Computed properties of TiMo2NbO8 (Immm)

This crystal was derived from TiV2NbO8 (Immm; itself made from VO2 by substitution) by replacing V by Mo.

Method
Structure relaxed by PBEsol in the program VASP. Relaxed separately: the machine-learned potential CHGNet 0.3.0.

Computing times, on virtual CPUs of a shared server
Method | k-points | One run
PBEsol (VASP) | 7×7×7 | 2.5 min on 4 CPUs
r2SCAN (VASP) | 7×7×7 | 3.7 min on 6 CPUs
CHGNet 0.3.0 | n/a | under 1 s on 1 CPU
One run is the wall time to compute the 12-atom cell from scratch, at fixed geometry with those k-points, plus any analysis of its bands, orbitals and charges, which differs between methods.

A machine-learned potential finds that this structure, once disturbed, distorts and gains at least 16 meV per atom. The density of states is a broadened average over interpolated bands, and can be 20% or more from the value at the Fermi level itself.

Structure
data_TiMo2NbO8
_symmetry_space_group_name_H-M 'Immm'
_symmetry_Int_Tables_number 71
_cell_length_a 5.753
_cell_length_b 6.698
_cell_length_c 6.84
_cell_angle_alpha 90
_cell_angle_beta 90
_cell_angle_gamma 90
loop_
_atom_site_label
_atom_site_fract_x
_atom_site_fract_y
_atom_site_fract_z
O1 0.2485 0.2966 0
O2 0 0 0.198
O3 0.5 0 0.2203
Ti1 0 0.5 0
Mo1 0.279 0 0
Nb1 0 0 0.5

Properties
Property | Method and value
Formation energy (eV/atom) | PBEsol gives −2.444
Volume per atom (Å³) | PBEsol gives 10.98, CHGNet 0.3.0 gives 11.97
Bulk modulus (GPa) | CHGNet 0.3.0 gives 152
Density of states within 0.4 eV of E_F (states/eV per atom) | PBEsol gives 0.42

It has no band gap in PBEsol.

Stability
At 0 K, CHGNet 0.3.0 finds it unstable, with imaginary vibration at the zone centre (down to 207i cm⁻¹).